Relaxed structures from a DFT study of Mn on Al's site in AlN (P63mc)

They can include metastable forms, forms that only their symmetry keeps from distorting, and reference structures, such as a clean host or a free molecule. Many lattices were held, and may come from another functional.

A supercell with the defect (35 Al, 1 Mn and 36 N atoms, charge -1, net moment 5 μB), relaxed in r2SCAN:
72
Lattice="9.3154 0 0 4.6577 8.0673 0 0 0 9.952" pbc="T T T"
Al 3.103 1.784 0.004
Al 6.213 1.784 0.004
Mn 9.316 1.793 0.027
Al 4.658 4.482 0.005
Al 7.772 4.484 0.004
Al 10.859 4.484 0.004
Al 6.217 7.178 0.004
Al 12.414 7.178 0.004
N 3.103 1.79 1.912
N 6.207 1.79 1.912
N 4.655 4.48 1.906
N 7.761 4.481 1.912
N 10.865 4.481 1.912
N 6.209 7.169 1.912
N 9.313 7.169 1.904
N 12.417 7.169 1.912
N 9.313 1.791 2.092
Al 1.553 0.896 2.517
Al 4.657 0.896 2.49
Al 7.762 0.896 2.517
Al 3.102 3.584 2.49
Al 6.213 3.584 2.49
Al 9.315 3.586 2.517
Al 4.657 6.278 2.49
Al 7.763 6.275 2.49
Al 10.867 6.275 2.49
N 1.573 0.888 4.418
N 4.66 0.896 4.389
N 7.747 0.888 4.418
N 3.109 3.589 4.389
N 6.211 3.589 4.389
N 9.318 3.609 4.418
N 4.66 6.274 4.389
N 7.768 6.278 4.389
N 10.868 6.278 4.389
Al 3.111 1.794 4.986
Al 6.204 1.794 4.986
Al 9.315 1.793 4.959
Al 4.658 4.482 4.984
Al 7.759 4.487 4.986
Al 10.872 4.487 4.986
Al 6.213 7.165 4.986
Al 9.315 7.171 4.987
Al 12.418 7.166 4.986
N 3.113 1.798 6.871
N 6.198 1.798 6.871
N 9.313 1.791 6.867
N 4.655 4.48 6.881
N 7.749 4.485 6.871
N 10.877 4.485 6.871
N 6.206 7.156 6.871
N 9.313 7.169 6.887
N 12.42 7.156 6.871
Al 1.559 0.892 7.467
Al 4.657 0.901 7.485
Al 7.756 0.892 7.467
Al 3.104 3.585 7.475
Al 6.211 3.585 7.475
Al 9.315 3.593 7.467
Al 4.657 6.276 7.475
Al 7.758 6.272 7.485
Al 10.872 6.272 7.485
N 1.675 0.829 9.314
N 7.645 0.829 9.314
N 9.318 3.726 9.314
N 4.66 0.904 9.377
N 3.11 3.589 9.373
N 6.21 3.589 9.373
N 4.66 6.274 9.373
N 7.76 6.274 9.377
N 10.875 6.274 9.377
Al 9.315 7.171 9.95

A supercell with the defect (95 Al, 1 Mn and 96 N atoms, charge -1, net moment 5 μB), relaxed in r2SCAN:
192
Lattice="12.4205 0 0 6.2102 10.7565 0 0 0 14.928" pbc="T T T"
Al 3.109 1.785 0.006
Al 6.21 1.795 0.012
Al 9.311 1.784 0.006
Mn 12.42 1.794 0.026
Al 4.656 4.481 0.009
Al 7.765 4.481 0.009
Al 10.873 4.49 0.006
Al 13.968 4.49 0.006
Al 6.21 7.174 0.009
Al 9.314 7.17 0.012
Al 12.42 7.167 0.004
Al 15.527 7.17 0.012
Al 7.772 9.86 0.006
Al 10.864 9.862 0.004
Al 13.976 9.862 0.004
Al 17.069 9.86 0.006
N 3.109 1.792 1.914
N 6.21 1.794 1.913
N 9.311 1.792 1.914
N 4.657 4.481 1.91
N 7.763 4.481 1.91
N 10.866 4.486 1.914
N 13.974 4.486 1.914
N 6.21 7.171 1.91
N 9.313 7.17 1.913
N 12.42 7.171 1.909
N 15.527 7.17 1.913
N 7.765 9.856 1.914
N 10.867 9.86 1.909
N 13.972 9.86 1.909
N 17.075 9.856 1.914
N 12.42 1.792 2.095
Al 1.554 0.895 2.516
Al 4.657 0.897 2.495
Al 7.763 0.897 2.495
Al 10.866 0.895 2.516
Al 3.1 3.583 2.495
Al 6.21 3.586 2.496
Al 9.32 3.583 2.495
Al 12.421 3.588 2.516
Al 4.658 6.274 2.496
Al 7.763 6.274 2.496
Al 10.868 6.274 2.496
Al 13.973 6.274 2.495
Al 6.21 8.969 2.495
Al 9.314 8.964 2.495
Al 12.42 8.964 2.491
Al 15.527 8.964 2.495
N 1.573 0.885 4.422
N 4.662 0.896 4.397
N 7.759 0.896 4.397
N 10.848 0.885 4.422
N 3.106 3.586 4.399
N 6.211 3.586 4.396
N 9.315 3.586 4.399
N 12.421 3.609 4.422
N 4.659 6.275 4.396
N 7.763 6.275 4.396
N 10.867 6.279 4.397
N 13.975 6.279 4.397
N 6.211 8.963 4.399
N 9.319 8.961 4.397
N 12.421 8.964 4.393
N 15.523 8.961 4.397
Al 12.42 1.793 4.948
Al 3.11 1.792 4.989
Al 6.21 1.793 4.983
Al 9.31 1.792 4.989
Al 4.658 4.482 4.983
Al 7.763 4.482 4.982
Al 10.866 4.487 4.989
Al 13.975 4.487 4.989
Al 6.21 7.171 4.982
Al 9.315 7.171 4.983
Al 12.42 7.172 4.982
Al 15.525 7.171 4.983
Al 7.766 9.856 4.989
Al 10.869 9.86 4.982
Al 13.972 9.86 4.982
Al 17.075 9.856 4.989
N 3.11 1.794 6.887
N 6.21 1.793 6.882
N 9.31 1.794 6.887
N 12.42 1.792 6.867
N 4.66 4.483 6.881
N 7.76 4.483 6.881
N 10.863 4.485 6.887
N 13.977 4.485 6.887
N 6.21 7.168 6.881
N 9.314 7.17 6.882
N 12.42 7.172 6.881
N 15.526 7.17 6.882
N 7.763 9.854 6.887
N 10.869 9.859 6.881
N 13.971 9.859 6.881
N 17.077 9.854 6.887
Al 1.55 0.898 7.461
Al 4.659 0.896 7.473
Al 7.761 0.896 7.472
Al 10.871 0.898 7.461
Al 3.108 3.587 7.471
Al 6.21 3.586 7.472
Al 9.313 3.587 7.471
Al 12.421 3.582 7.461
Al 4.658 6.274 7.472
Al 7.763 6.274 7.472
Al 10.868 6.276 7.472
Al 13.973 6.276 7.472
Al 6.21 8.961 7.471
Al 9.317 8.963 7.472
Al 12.42 8.964 7.474
Al 15.524 8.963 7.472
N 1.553 0.897 9.36
N 4.661 0.895 9.367
N 7.761 0.895 9.367
N 10.868 0.897 9.36
N 3.109 3.588 9.363
N 6.211 3.586 9.37
N 9.312 3.588 9.363
N 12.421 3.586 9.36
N 4.658 6.275 9.369
N 7.763 6.275 9.369
N 10.869 6.278 9.367
N 13.973 6.278 9.367
N 6.211 8.96 9.363
N 9.319 8.963 9.367
N 12.421 8.964 9.372
N 15.523 8.963 9.367
Al 3.105 1.794 9.953
Al 6.21 1.792 9.963
Al 9.315 1.794 9.953
Al 12.42 1.793 9.961
Al 4.657 4.482 9.963
Al 7.763 4.482 9.963
Al 10.867 4.482 9.953
Al 13.974 4.482 9.953
Al 6.21 7.172 9.963
Al 9.316 7.171 9.963
Al 12.42 7.17 9.965
Al 15.525 7.171 9.963
Al 7.762 9.859 9.953
Al 10.867 9.86 9.965
Al 13.974 9.86 9.965
Al 17.079 9.859 9.953
N 3.112 1.798 11.84
N 9.307 1.798 11.84
N 10.859 4.485 11.84
N 13.981 4.485 11.84
N 7.761 9.85 11.84
N 17.078 9.85 11.84
N 6.21 1.793 11.857
N 12.42 1.792 11.853
N 4.659 4.482 11.859
N 7.761 4.482 11.859
N 6.21 7.169 11.859
N 9.314 7.17 11.857
N 12.42 7.17 11.861
N 15.526 7.17 11.857
N 10.867 9.86 11.862
N 13.973 9.86 11.862
Al 10.858 0.891 12.45
Al 3.102 3.583 12.447
Al 9.319 3.583 12.447
Al 6.21 8.968 12.447
Al 1.562 0.891 12.45
Al 4.655 0.9 12.454
Al 7.766 0.9 12.454
Al 6.21 3.585 12.451
Al 12.42 3.597 12.45
Al 4.657 6.275 12.451
Al 7.763 6.275 12.451
Al 10.866 6.27 12.454
Al 13.975 6.27 12.454
Al 9.311 8.964 12.455
Al 12.42 8.964 12.455
Al 15.53 8.964 12.454
N 1.682 0.822 14.295
N 10.739 0.822 14.295
N 3.109 3.588 14.347
N 6.211 3.589 14.35
N 9.312 3.588 14.347
N 12.42 3.736 14.295
N 4.661 6.274 14.35
N 7.761 6.274 14.35
N 6.211 8.96 14.347
N 4.678 0.9 14.35
N 7.743 0.9 14.35
N 10.856 6.291 14.35
N 13.986 6.291 14.35
N 9.323 8.946 14.35
N 15.519 8.946 14.35
N 12.421 8.964 14.351

A supercell with the defect (35 Al, 1 Mn and 36 N atoms, charge -1, net moment 5 μB), relaxed in HSE06 with r2SCAN's correction to the forces for the k-mesh:
72
Lattice="9.3133 0 0 4.6567 8.0656 0 0 0 9.9491" pbc="T T T"
Al 3.104 1.782 0.003
Al 6.21 1.782 0.003
Mn 9.314 1.792 0.024
Al 4.657 4.481 0.005
Al 7.771 4.486 0.003
Al 10.856 4.486 0.003
Al 6.217 7.176 0.003
Al 12.409 7.176 0.003
N 3.102 1.789 1.911
N 6.206 1.789 1.911
N 4.654 4.479 1.905
N 7.759 4.48 1.911
N 10.862 4.48 1.911
N 6.207 7.167 1.911
N 9.311 7.167 1.903
N 12.414 7.167 1.911
N 9.311 1.79 2.097
Al 1.552 0.896 2.519
Al 4.656 0.896 2.489
Al 7.76 0.896 2.519
Al 3.101 3.583 2.489
Al 6.212 3.583 2.489
Al 9.313 3.585 2.519
Al 4.656 6.277 2.489
Al 7.761 6.273 2.489
Al 10.865 6.273 2.489
N 1.573 0.888 4.419
N 4.659 0.895 4.388
N 7.745 0.888 4.419
N 3.109 3.588 4.387
N 6.209 3.588 4.387
N 9.316 3.609 4.419
N 4.659 6.273 4.387
N 7.766 6.277 4.388
N 10.865 6.277 4.388
Al 3.111 1.794 4.985
Al 6.202 1.794 4.985
Al 9.313 1.793 4.959
Al 4.657 4.481 4.982
Al 7.757 4.486 4.985
Al 10.87 4.486 4.985
Al 6.211 7.163 4.985
Al 9.313 7.17 4.985
Al 12.415 7.163 4.985
N 3.113 1.798 6.869
N 6.195 1.798 6.869
N 9.311 1.79 6.867
N 4.654 4.479 6.88
N 7.746 4.484 6.869
N 10.876 4.484 6.869
N 6.205 7.153 6.869
N 9.311 7.167 6.885
N 12.417 7.153 6.869
Al 1.561 0.891 7.464
Al 4.656 0.901 7.483
Al 7.752 0.891 7.464
Al 3.103 3.584 7.473
Al 6.21 3.584 7.473
Al 9.313 3.595 7.464
Al 4.656 6.274 7.473
Al 7.757 6.271 7.483
Al 10.869 6.271 7.483
N 1.679 0.827 9.31
N 7.64 0.827 9.31
N 9.316 3.73 9.31
N 4.659 0.903 9.374
N 3.109 3.588 9.371
N 6.209 3.588 9.371
N 4.659 6.273 9.371
N 7.759 6.273 9.374
N 10.872 6.273 9.374
Al 9.313 7.17 9.947

A supercell with the defect (35 Al, 1 Mn and 36 N atoms, charge -1, net moment 5 μB), relaxed in PBEsol with r2SCAN's correction to the forces for the k-mesh:
72
Lattice="9.3391 0 0 4.6695 8.0879 0 0 0 9.9644" pbc="T T T"
Al 3.106 1.792 0.004
Al 6.233 1.792 0.004
Mn 9.34 1.797 0.035
Al 4.67 4.494 0.005
Al 7.792 4.491 0.004
Al 10.887 4.491 0.004
Al 6.229 7.199 0.004
Al 12.45 7.198 0.004
N 3.112 1.794 1.915
N 6.222 1.794 1.915
N 4.667 4.491 1.91
N 7.779 4.492 1.915
N 10.893 4.492 1.915
N 6.224 7.186 1.915
N 9.336 7.187 1.908
N 12.448 7.186 1.915
N 9.336 1.795 2.077
Al 1.557 0.898 2.513
Al 4.669 0.898 2.492
Al 7.781 0.898 2.513
Al 3.11 3.593 2.493
Al 6.229 3.593 2.493
Al 9.339 3.595 2.513
Al 4.669 6.294 2.493
Al 7.782 6.29 2.492
Al 10.895 6.29 2.492
N 1.577 0.891 4.419
N 4.672 0.898 4.396
N 7.767 0.891 4.419
N 3.117 3.598 4.396
N 6.227 3.598 4.396
N 9.342 3.618 4.419
N 4.672 6.291 4.396
N 7.788 6.295 4.396
N 10.896 6.295 4.396
Al 3.119 1.798 4.991
Al 6.221 1.798 4.991
Al 9.339 1.798 4.958
Al 4.67 4.494 4.989
Al 7.78 4.498 4.991
Al 10.899 4.498 4.991
Al 6.229 7.185 4.991
Al 9.339 7.19 4.994
Al 12.45 7.185 4.991
N 3.119 1.802 6.882
N 6.214 1.802 6.882
N 9.336 1.795 6.867
N 4.667 4.491 6.891
N 7.769 4.495 6.882
N 10.903 4.495 6.882
N 6.222 7.176 6.882
N 9.336 7.187 6.898
N 12.451 7.176 6.882
Al 1.558 0.897 7.476
Al 4.669 0.903 7.495
Al 7.78 0.897 7.476
Al 3.112 3.594 7.484
Al 6.227 3.594 7.484
Al 9.339 3.597 7.476
Al 4.669 6.291 7.484
Al 7.778 6.288 7.495
Al 10.899 6.288 7.495
N 1.661 0.843 9.333
N 7.684 0.842 9.333
N 9.342 3.713 9.333
N 4.672 0.908 9.392
N 3.119 3.599 9.385
N 6.225 3.599 9.385
N 4.672 6.289 9.385
N 7.78 6.29 9.392
N 10.904 6.29 9.392
Al 9.339 7.19 9.963
